Relaxed structures: Ti2CdPb

In Ti2CdPb, one Cd atom in 8 was replaced by Mg, Al or In. All runs used one cell of 32 atoms, in which the atoms and the lattice relaxed.

Mg substituting for Cd in Ti2CdPb (Pmmm), 1 in 8, relaxed in PBE:
{"group": "Fmmm", "cell": {"a": 12.141, "b": 12.316, "c": 17.009}, "sites": [["Cd", "4b", 0, 0, 0.5], ["Cd", "8c", 0, 0.25, 0.25], ["Cd", "8h", 0, 0.2473, 0], ["Cd", "8i", 0, 0, 0.2502], ["Mg", "4a", 0, 0, 0], ["Pb", "8d", 0.25, 0, 0.25], ["Pb", "8e", 0.25, 0.25, 0], ["Pb", "8f", 0.25, 0.25, 0.25], ["Pb", "8g", 0.246, 0, 0], ["Ti", "32p", 0.1199, 0.1245, 0.3753], ["Ti", "32p", 0.1205, 0.1259, 0.1255]]}

Al substituting for Cd in Ti2CdPb (Pmmm), 1 in 8, relaxed in PBE:
{"group": "Fmmm", "cell": {"a": 12.143, "b": 12.297, "c": 16.926}, "sites": [["Al", "4a", 0, 0, 0], ["Cd", "4b", 0, 0, 0.5], ["Cd", "8c", 0, 0.25, 0.25], ["Cd", "8h", 0, 0.2483, 0], ["Cd", "8i", 0, 0, 0.2514], ["Pb", "8d", 0.25, 0, 0.25], ["Pb", "8e", 0.25, 0.25, 0], ["Pb", "8f", 0.25, 0.25, 0.25], ["Pb", "8g", 0.2483, 0, 0], ["Ti", "32p", 0.118, 0.1223, 0.1234], ["Ti", "32p", 0.1206, 0.1259, 0.3762]]}

In substituting for Cd in Ti2CdPb (Pmmm), 1 in 8, relaxed in PBE:
{"group": "Fmmm", "cell": {"a": 12.194, "b": 12.328, "c": 16.978}, "sites": [["Cd", "4b", 0, 0, 0.5], ["Cd", "8c", 0, 0.25, 0.25], ["Cd", "8h", 0, 0.2478, 0.5], ["Cd", "8i", 0, 0, 0.2502], ["In", "4a", 0, 0, 0], ["Pb", "8d", 0.25, 0, 0.25], ["Pb", "8e", 0.25, 0.25, 0], ["Pb", "8f", 0.25, 0.25, 0.25], ["Pb", "8g", 0.2472, 0, 0.5], ["Ti", "32p", 0.12, 0.1247, 0.1251], ["Ti", "32p", 0.1201, 0.1255, 0.3746]]}
